Crystal record: Sr2AuZn (R3m)

Sr2AuZn was built from Sr2PtZn (R3m) by replacing Pt by Au.

We optimised the atoms and lattice with plane-wave r2SCAN in our DFT code, keeping the symmetry. For comparison we relaxed it with the hybrid HSE06 (our DFT code), PBEsol (our DFT code) and the machine-learned potential PET-OMat-S.

Computing times, on virtual CPUs of a shared AMD EPYC server
Method | k-points | One run
r2SCAN (our DFT code) | 11×11×11 | 2.2 min on 1 CPU
PBEsol (our DFT code) | 11×11×11 | 86 s on 1 CPU
r2SCAN+SOC (our DFT code) | 11×11×11 | 2.9 min on 2 CPUs
OFR2 (VASP) | 11×11×11 | not given
HSEsol (our DFT code) | 9×9×9 | 2.5 min on 8 CPUs
HSE06 (our DFT code) | 9×9×9 | 60 s on 8 CPUs
PET-OMat-S | n/a | under 1 s on 1 CPU
One run is the wall time to compute the 4-atom cell from scratch, at fixed geometry with those k-points, plus any analysis of its bands, orbitals and charges, which differs between methods.

The Fermi velocity is from interpolated bands, which at times puts it 10 to 20% too low. HSE06 tends to make a metal's bands too wide and its moments too large, so a GGA is often nearer to measurement. The density of states is a broadened average over interpolated bands, and can be 20% or more from the value at the Fermi level itself.

Trigonal, R3m (No. 160, hexagonal axes), with a = 4.534 Å, c = 23.480 Å
Zn 3a (0, 0, 0.2477)
Sr 3a (0, 0, 0.0002), 3a (0, 0, 0.8287)
Au 3a (0, 0, 0.5812)

At 0 K, r2SCAN finds no imaginary vibration at the zone centre.

Property | r2SCAN | HSE06 | PBEsol | PET-OMat-S
Formation energy (eV/atom) | −0.504 | −0.449 | −0.449 | −0.492
Volume per atom (Å³) | 34.83 | 35.64 | 33.47 | 35.48
Bulk modulus (GPa) | n/a | n/a | n/a | 19
Density of states at E_F (states/eV per atom) | 0.70 | 0.60 | 0.72 | n/a
Highest phonon at Γ (cm⁻¹) | 164 | 155 | 171 | 153
Mean Fermi velocity (10⁵ m/s) | 5.2 | 5.9 | 4.9 | n/a

It has no band gap in r2SCAN. It has none in HSEsol or HSE06 either.